Relaxed structures: Mn2S3

In Mn2S3, every S atom was replaced by Se or Te. Each began in the structure of Mn2S3, and the atoms and the lattice relaxed within its symmetry.

Mn2Se3 (R-3c), held on the lattice of Mn2S3, spin-polarized, relaxed in PBEsol (GPAW):
{"group": "R-3c", "cell": {"a": 5.684, "c": 15.529}, "sites": [["Mn", "12c", 0, 0, 0.1665], ["Se", "18e", 0, 0.3401, 0.25]]}
